Crystal record: Mo3MnSn2C2 (P3m1)

This crystal was derived from Mo3MnGa2C2 (P3m1) by replacing Ga by Sn.

r2SCAN: meta-GGA DFT (VASP), gave the structure
PBEsol: plane-wave DFT (VASP), relaxed for itself
PET-OMat-S: machine-learned potential, relaxed for itself
BEEF-vdW: plane-wave DFT (VASP), at the r2SCAN geometry

Computing times, on virtual CPUs of a shared Intel Xeon server
Method | k-points | One run
r2SCAN (VASP) | 15×15×3 | not given
r2SCAN (GPAW) | 15×15×3 | 14 min on 8 CPUs
PBEsol (VASP) | 15×15×3 | not given
BEEF-vdW (VASP) | 15×15×3 | not given
PET-OMat-S | n/a | under 1 s on 1 CPU
PBEsol+DMFT (w2dynamics) | 14×14×4 | not given
One run is the wall time to compute the 8-atom cell from scratch, at fixed geometry with those k-points, plus any analysis of its bands, orbitals and charges, which differs between methods. DMFT's k-points and times are for primitive cells, which can have fewer atoms, and one run covers its bands and all the iterations of its loop.

r2SCAN tends to overstate a metal's moments. The formation energy's elemental references include diamond-cubic C and antiferromagnetic fcc Mn. BEEF-vdW is a GGA with nonlocal correlation for dispersion forces, fitted with surface chemistry in mind. The density of states is a broadened average over interpolated bands, and can be 20% or more from the value at the Fermi level itself. The spins were started parallel, and another order may lie lower.

data_Mo3MnSn2C2
_symmetry_space_group_name_H-M 'P3m1'
_symmetry_Int_Tables_number 156
_cell_length_a 3.193
_cell_length_b 3.193
_cell_length_c 13.299
_cell_angle_alpha 90
_cell_angle_beta 90
_cell_angle_gamma 120
loop_
_atom_site_label
_atom_site_fract_x
_atom_site_fract_y
_atom_site_fract_z
C1 0.6667 0.3333 0.4195
C2 0.6667 0.3333 0.9167
Mn1 0.3333 0.6667 0.8389
Sn1 0 0 0.6697
Sn2 0.3333 0.6667 0.1681
Mo1 0 0 0.9929
Mo2 0 0 0.3393
Mo3 0.3333 0.6667 0.5018

Property | r2SCAN | PBEsol | PET-OMat-S | BEEF-vdW
Formation energy (eV/atom) | 0.017 | −0.064 | −0.011 | n/a
Spin moment per atom (μB) | 0.34 | 0.12 | n/a | 0.25
Volume per atom (Å³) | 14.68 | 13.81 | 14.31 | n/a
Bulk modulus (GPa) | n/a | n/a | 114 | n/a
Density of states at E_F (states/eV per atom) | 0.59 | 0.68 | n/a | 0.76

It has no band gap in r2SCAN, and the states at the Fermi level are mainly Mo d. Dynamical mean-field theory (PBEsol+DMFT in w2dynamics; U = 6 eV and J = 0.76 eV on Mn d; U = 3.2 eV and J = 0.53 eV on Mo d) describes the paramagnet at 600 K. Such results depend on U and J. The paramagnet is a metal whose carriers scatter strongly off the large moments of Mn, so no mass enhancement is given. It has unscreened d moments of up to 2.0 μB.

At 0 K, PET-OMat-S finds no imaginary vibration in a supercell of 32 atoms.